Relaxed structures: Pb3Sn3S4Se2

A uniaxial stress strained Pb3Sn3S4Se2 along [11-20]. Positive strain is tensile. The atoms and the rest of the lattice relaxed, so that the only stress is the imposed one.

Pb3Sn3S4Se2 (P3m1), relaxed in r2SCAN+SOC (doubtful: the cells may differ in a second way, such as a distortion that only some of them made, so their differences needn't come from the stated change):
{"group": "P3m1", "cell": {"a": 4.193, "c": 21.039}, "sites": [["Pb", "1a", 0, 0, 0.3373], ["Pb", "1b", "1/3", "2/3", 0.5044], ["Pb", "1c", "2/3", "1/3", 0.1701], ["S", "1a", 0, 0, 0.0735], ["S", "1b", "1/3", "2/3", 0.2423], ["S", "1b", "1/3", "2/3", 0.7461], ["S", "1c", "2/3", "1/3", 0.41], ["Se", "1a", 0, 0, 0.5852], ["Se", "1c", "2/3", "1/3", 0.9108], ["Sn", "1a", 0, 0, 0.8357], ["Sn", "1b", "1/3", "2/3", 0.0064], ["Sn", "1c", "2/3", "1/3", 0.678]]}

Pb3Sn3S4Se2 (P3m1), relaxed in HSE06 (doubtful: the cells may differ in a second way, such as a distortion that only some of them made, so their differences needn't come from the stated change):
{"group": "P3m1", "cell": {"a": 4.208, "c": 20.87}, "sites": [["Pb", "1a", 0, 0, 0.3358], ["Pb", "1b", "1/3", "2/3", 0.5029], ["Pb", "1c", "2/3", "1/3", 0.1687], ["S", "1a", 0, 0, 0.0757], ["S", "1b", "1/3", "2/3", 0.2435], ["S", "1b", "1/3", "2/3", 0.7475], ["S", "1c", "2/3", "1/3", 0.4108], ["Se", "1a", 0, 0, 0.5851], ["Se", "1c", "2/3", "1/3", 0.9125], ["Sn", "1a", 0, 0, 0.8349], ["Sn", "1b", "1/3", "2/3", 0.0056], ["Sn", "1c", "2/3", "1/3", 0.6772]]}

Pb3Sn3S4Se2 (P3m1), relaxed in CAM-B3LYP (doubtful: it relaxed to a cell whose proportions differ from the given one's by over 8%):
{"group": "P3m1", "cell": {"a": 4.193, "c": 22.984}, "sites": [["Pb", "1a", 0, 0, 0.343], ["Pb", "1b", "1/3", "2/3", 0.5095], ["Pb", "1c", "2/3", "1/3", 0.1766], ["S", "1a", 0, 0, 0.0702], ["S", "1b", "1/3", "2/3", 0.2372], ["S", "1b", "1/3", "2/3", 0.7396], ["S", "1c", "2/3", "1/3", 0.4036], ["Se", "1a", 0, 0, 0.5768], ["Se", "1c", "2/3", "1/3", 0.9066], ["Sn", "1a", 0, 0, 0.8421], ["Sn", "1b", "1/3", "2/3", 0.0127], ["Sn", "1c", "2/3", "1/3", 0.682]]}

Pb3Sn3S4Se2 (P3m1), -1% uniaxial strain along [11-20], relaxed in r2SCAN (doubtful):
{"group": "Cm", "cell": {"a": 7.446, "b": 4.165, "c": 20.725, "beta": 91.1}, "sites": [["Pb", "2a", 0.1596, 0.5, 0.1666], ["Pb", "2a", 0.3303, 0, 0.3334], ["Pb", "2a", 0.4956, 0.5, 0.5002], ["S", "2a", 0.0145, 0, 0.7498], ["S", "2a", 0.0155, 0, 0.2458], ["S", "2a", 0.1826, 0.5, 0.4128], ["S", "2a", 0.3482, 0, 0.0784], ["Se", "2a", 0.1747, 0.5, 0.9146], ["Se", "2a", 0.3467, 0, 0.5866], ["Sn", "2a", 0.1479, 0.5, 0.675], ["Sn", "2a", 0.308, 0, 0.833], ["Sn", "2a", 0.4763, 0.5, 0.0037]]}

Pb3Sn3S4Se2 (P3m1), -1% uniaxial strain along [11-20], relaxed in r2SCAN+SOC (doubtful: the cells may differ in a second way, such as a distortion that only some of them made, so their differences needn't come from the stated change):
{"group": "Cm", "cell": {"a": 7.463, "b": 4.151, "c": 20.746, "beta": 91.46}, "sites": [["Pb", "2a", 0.156, 0.5, 0.1677], ["Pb", "2a", 0.3248, 0, 0.3344], ["Pb", "2a", 0.4912, 0.5, 0.5011], ["S", "2a", 0.0163, 0, 0.245], ["S", "2a", 0.0171, 0, 0.7489], ["S", "2a", 0.1832, 0.5, 0.4122], ["S", "2a", 0.3496, 0, 0.077], ["Se", "2a", 0.1773, 0.5, 0.9137], ["Se", "2a", 0.3475, 0, 0.5865], ["Sn", "2a", 0.1485, 0.5, 0.6754], ["Sn", "2a", 0.3105, 0, 0.8336], ["Sn", "2a", 0.478, 0.5, 0.0045]]}

Pb3Sn3S4Se2 (P3m1), -1% uniaxial strain along [11-20], relaxed in HSE06 (doubtful: the cells may differ in a second way, such as a distortion that only some of them made, so their differences needn't come from the stated change):
{"group": "Cm", "cell": {"a": 7.437, "b": 4.165, "c": 20.714, "beta": 91.05}, "sites": [["Pb", "2a", 0.159, 0.5, 0.1668], ["Pb", "2a", 0.33, 0, 0.3335], ["Pb", "2a", 0.4958, 0.5, 0.5002], ["S", "2a", 0.0145, 0, 0.7496], ["S", "2a", 0.0151, 0, 0.2459], ["S", "2a", 0.1824, 0.5, 0.4127], ["S", "2a", 0.3478, 0, 0.0786], ["Se", "2a", 0.1747, 0.5, 0.9146], ["Se", "2a", 0.3465, 0, 0.5862], ["Sn", "2a", 0.1486, 0.5, 0.6748], ["Sn", "2a", 0.3087, 0, 0.833], ["Sn", "2a", 0.4769, 0.5, 0.0039]]}

Pb3Sn3S4Se2 (P3m1), -2% uniaxial strain along [11-20], relaxed in r2SCAN (doubtful):
{"group": "Cm", "cell": {"a": 7.465, "b": 4.123, "c": 20.842, "beta": 91.53}, "sites": [["Pb", "2a", 0.1595, 0.5, 0.1671], ["Pb", "2a", 0.3305, 0, 0.3339], ["Pb", "2a", 0.4961, 0.5, 0.5007], ["S", "2a", 0.0146, 0, 0.7493], ["S", "2a", 0.0154, 0, 0.2453], ["S", "2a", 0.1828, 0.5, 0.4124], ["S", "2a", 0.348, 0, 0.0779], ["Se", "2a", 0.1746, 0.5, 0.9142], ["Se", "2a", 0.347, 0, 0.5861], ["Sn", "2a", 0.1476, 0.5, 0.6754], ["Sn", "2a", 0.3081, 0, 0.8335], ["Sn", "2a", 0.4757, 0.5, 0.0041]]}

Pb3Sn3S4Se2 (P3m1), -2% uniaxial strain along [11-20], relaxed in PBEsol:
{"group": "Cm", "cell": {"a": 7.24, "b": 4.077, "c": 20.579, "beta": 90.64}, "sites": [["Pb", "2a", 0.0006, 0, 0.4986], ["Pb", "2a", 0.1664, 0.5, 0.1643], ["Pb", "2a", 0.3336, 0, 0.3315], ["S", "2a", 0.0001, 0, 0.7522], ["S", "2a", 0.0003, 0, 0.2471], ["S", "2a", 0.167, 0.5, 0.4148], ["S", "2a", 0.3337, 0, 0.0792], ["Se", "2a", 0.1667, 0.5, 0.9157], ["Se", "2a", 0.3333, 0, 0.5894], ["Sn", "2a", 0.1662, 0.5, 0.6743], ["Sn", "2a", 0.3333, 0, 0.8311], ["Sn", "2a", 0.4987, 0.5, 0.0019]]}

Pb3Sn3S4Se2 (P3m1), -2% uniaxial strain along [11-20], relaxed in r2SCAN+SOC (doubtful: the cells may differ in a second way, such as a distortion that only some of them made, so their differences needn't come from the stated change):
{"group": "Cm", "cell": {"a": 7.482, "b": 4.109, "c": 20.88, "beta": 91.92}, "sites": [["Pb", "2a", 0.1561, 0.5, 0.1682], ["Pb", "2a", 0.325, 0, 0.335], ["Pb", "2a", 0.4916, 0.5, 0.5017], ["S", "2a", 0.0161, 0, 0.2445], ["S", "2a", 0.017, 0, 0.7483], ["S", "2a", 0.1832, 0.5, 0.4117], ["S", "2a", 0.3494, 0, 0.0765], ["Se", "2a", 0.1772, 0.5, 0.9132], ["Se", "2a", 0.3476, 0, 0.586], ["Sn", "2a", 0.1483, 0.5, 0.6758], ["Sn", "2a", 0.3108, 0, 0.834], ["Sn", "2a", 0.4776, 0.5, 0.0049]]}

Pb3Sn3S4Se2 (P3m1), -2% uniaxial strain along [11-20], relaxed in HSE06 (doubtful: the cells may differ in a second way, such as a distortion that only some of them made, so their differences needn't come from the stated change):
{"group": "Cm", "cell": {"a": 7.454, "b": 4.123, "c": 20.836, "beta": 91.47}, "sites": [["Pb", "2a", 0.159, 0.5, 0.1674], ["Pb", "2a", 0.3303, 0, 0.3342], ["Pb", "2a", 0.4964, 0.5, 0.5008], ["S", "2a", 0.0145, 0, 0.749], ["S", "2a", 0.0148, 0, 0.2453], ["S", "2a", 0.1823, 0.5, 0.4121], ["S", "2a", 0.3474, 0, 0.078], ["Se", "2a", 0.1745, 0.5, 0.9141], ["Se", "2a", 0.3466, 0, 0.5857], ["Sn", "2a", 0.1485, 0.5, 0.6753], ["Sn", "2a", 0.3091, 0, 0.8336], ["Sn", "2a", 0.4765, 0.5, 0.0044]]}

Pb3Sn3S4Se2 (P3m1), -3% uniaxial strain along [11-20], relaxed in r2SCAN (doubtful):
{"group": "Cm", "cell": {"a": 7.486, "b": 4.081, "c": 20.971, "beta": 91.99}, "sites": [["Pb", "2a", 0.1593, 0.5, 0.1677], ["Pb", "2a", 0.3306, 0, 0.3345], ["Pb", "2a", 0.4967, 0.5, 0.5013], ["S", "2a", 0.0147, 0, 0.7488], ["S", "2a", 0.0152, 0, 0.2448], ["S", "2a", 0.1829, 0.5, 0.4118], ["S", "2a", 0.3477, 0, 0.0774], ["Se", "2a", 0.1744, 0.5, 0.9137], ["Se", "2a", 0.3474, 0, 0.5856], ["Sn", "2a", 0.1475, 0.5, 0.6757], ["Sn", "2a", 0.3084, 0, 0.834], ["Sn", "2a", 0.4752, 0.5, 0.0046]]}

Pb3Sn3S4Se2 (P3m1), -3% uniaxial strain along [11-20], relaxed in PBEsol:
{"group": "Cm", "cell": {"a": 7.256, "b": 4.035, "c": 20.667, "beta": 90.97}, "sites": [["Pb", "2a", 0.0009, 0, 0.4986], ["Pb", "2a", 0.1662, 0.5, 0.1643], ["Pb", "2a", 0.3338, 0, 0.3315], ["S", "2a", 0.0001, 0, 0.7522], ["S", "2a", 0.0005, 0, 0.2471], ["S", "2a", 0.1671, 0.5, 0.4148], ["S", "2a", 0.3339, 0, 0.0791], ["Se", "2a", 0.1668, 0.5, 0.9157], ["Se", "2a", 0.3334, 0, 0.5894], ["Sn", "2a", 0.166, 0.5, 0.6742], ["Sn", "2a", 0.3333, 0, 0.8311], ["Sn", "2a", 0.498, 0.5, 0.0019]]}

Pb3Sn3S4Se2 (P3m1), -3% uniaxial strain along [11-20], relaxed in r2SCAN+SOC (doubtful: the cells may differ in a second way, such as a distortion that only some of them made, so their differences needn't come from the stated change):
{"group": "Cm", "cell": {"a": 7.5, "b": 4.067, "c": 21.026, "beta": 92.38}, "sites": [["Pb", "2a", 0.1562, 0.5, 0.1688], ["Pb", "2a", 0.3253, 0, 0.3356], ["Pb", "2a", 0.4922, 0.5, 0.5023], ["S", "2a", 0.0159, 0, 0.244], ["S", "2a", 0.017, 0, 0.7477], ["S", "2a", 0.1831, 0.5, 0.4112], ["S", "2a", 0.349, 0, 0.076], ["Se", "2a", 0.177, 0.5, 0.9127], ["Se", "2a", 0.3478, 0, 0.5855], ["Sn", "2a", 0.1481, 0.5, 0.6762], ["Sn", "2a", 0.311, 0, 0.8345], ["Sn", "2a", 0.4773, 0.5, 0.0053]]}

Pb3Sn3S4Se2 (P3m1), -3% uniaxial strain along [11-20], relaxed in HSE06 (doubtful: the cells may differ in a second way, such as a distortion that only some of them made, so their differences needn't come from the stated change):
{"group": "Cm", "cell": {"a": 7.472, "b": 4.081, "c": 20.964, "beta": 91.9}, "sites": [["Pb", "2a", 0.159, 0.5, 0.168], ["Pb", "2a", 0.3304, 0, 0.3348], ["Pb", "2a", 0.497, 0.5, 0.5014], ["S", "2a", 0.0145, 0, 0.7485], ["S", "2a", 0.0145, 0, 0.2447], ["S", "2a", 0.1823, 0.5, 0.4116], ["S", "2a", 0.3471, 0, 0.0775], ["Se", "2a", 0.1744, 0.5, 0.9137], ["Se", "2a", 0.3468, 0, 0.5852], ["Sn", "2a", 0.1485, 0.5, 0.6757], ["Sn", "2a", 0.3096, 0, 0.8341], ["Sn", "2a", 0.476, 0.5, 0.0048]]}

Pb3Sn3S4Se2 (P3m1), -3% uniaxial strain along [11-20], other dimensions held, relaxed in r2SCAN (doubtful):
{"group": "Cm", "cell": {"a": 7.286, "b": 4.081, "c": 20.915, "beta": 90.0}, "sites": [["Pb", "2a", 0.0031, 0, 0.4987], ["Pb", "2a", 0.1693, 0.5, 0.8333], ["Pb", "2a", 0.3346, 0, 0.666], ["S", "2a", 0.1601, 0.5, 0.5875], ["S", "2a", 0.3278, 0, 0.9233], ["S", "2a", 0.4935, 0.5, 0.2505], ["S", "2a", 0.494, 0.5, 0.7552], ["Se", "2a", 0.1633, 0.5, 0.0863], ["Se", "2a", 0.3271, 0, 0.4128], ["Sn", "2a", 0.0084, 0, 0.9961], ["Sn", "2a", 0.1741, 0.5, 0.324], ["Sn", "2a", 0.3448, 0, 0.1664]]}

Pb3Sn3S4Se2 (P3m1), -3% uniaxial strain along [11-20], other dimensions held, relaxed in PBEsol:
{"group": "Cm", "cell": {"a": 7.206, "b": 4.035, "c": 20.406, "beta": 90.0}, "sites": [["Pb", "2a", 0.0011, 0, 0.5014], ["Pb", "2a", 0.1663, 0.5, 0.8359], ["Pb", "2a", 0.3338, 0, 0.6686], ["S", "2a", 0.0003, 0, 0.7529], ["S", "2a", 0.167, 0.5, 0.5851], ["S", "2a", 0.3335, 0, 0.9209], ["S", "2a", 0.5, 0.5, 0.2476], ["Se", "2a", 0.1666, 0.5, 0.0843], ["Se", "2a", 0.3335, 0, 0.4103], ["Sn", "2a", 0.1663, 0.5, 0.3256], ["Sn", "2a", 0.3336, 0, 0.1691], ["Sn", "2a", 0.4981, 0.5, 0.9983]]}

Pb3Sn3S4Se2 (P3m1), -3% uniaxial strain along [11-20], other dimensions held, relaxed in r2SCAN+SOC:
{"group": "Cm", "cell": {"a": 7.262, "b": 4.067, "c": 21.045, "beta": 90.0}, "sites": [["Pb", "2a", 0.0037, 0, 0.4964], ["Pb", "2a", 0.1671, 0.5, 0.831], ["Pb", "2a", 0.3356, 0, 0.6636], ["S", "2a", 0.1655, 0.5, 0.5888], ["S", "2a", 0.331, 0, 0.926], ["S", "2a", 0.4981, 0.5, 0.7568], ["S", "2a", 0.4985, 0.5, 0.2527], ["Se", "2a", 0.1653, 0.5, 0.0885], ["Se", "2a", 0.3328, 0, 0.4134], ["Sn", "2a", 0.1679, 0.5, 0.3228], ["Sn", "2a", 0.3356, 0, 0.1653], ["Sn", "2a", 0.4988, 0.5, 0.9947]]}

Pb3Sn3S4Se2 (P3m1), -3% uniaxial strain along [11-20], other dimensions held, relaxed in HSE06:
{"group": "Cm", "cell": {"a": 7.287, "b": 4.081, "c": 20.878, "beta": 90.0}, "sites": [["Pb", "2a", 0.0037, 0, 0.4991], ["Pb", "2a", 0.1701, 0.5, 0.8332], ["Pb", "2a", 0.3349, 0, 0.6662], ["S", "2a", 0.1586, 0.5, 0.5875], ["S", "2a", 0.3261, 0, 0.9225], ["S", "2a", 0.4921, 0.5, 0.2505], ["S", "2a", 0.4924, 0.5, 0.7548], ["Se", "2a", 0.1622, 0.5, 0.0859], ["Se", "2a", 0.3259, 0, 0.4133], ["Sn", "2a", 0.011, 0, 0.996], ["Sn", "2a", 0.176, 0.5, 0.3244], ["Sn", "2a", 0.347, 0, 0.1666]]}

Pb3Sn3S4Se2 (P3m1), -3% uniaxial strain along [11-20], other dimensions held, relaxed in CAM-B3LYP (doubtful: it relaxed to a cell whose proportions differ from the given one's by over 8%):
{"group": "Cm", "cell": {"a": 7.265, "b": 4.068, "c": 22.975, "beta": 90.0}, "sites": [["Pb", "2a", 0.0063, 0, 0.491], ["Pb", "2a", 0.1658, 0.5, 0.8241], ["Pb", "2a", 0.3363, 0, 0.6576], ["S", "2a", 0.0017, 0, 0.2597], ["S", "2a", 0.168, 0.5, 0.5957], ["S", "2a", 0.3298, 0, 0.9294], ["S", "2a", 0.4979, 0.5, 0.7623], ["Se", "2a", 0.166, 0.5, 0.0929], ["Se", "2a", 0.3373, 0, 0.4224], ["Sn", "2a", 0.1657, 0.5, 0.3184], ["Sn", "2a", 0.3321, 0, 0.1585], ["Sn", "2a", 0.4931, 0.5, 0.9881]]}
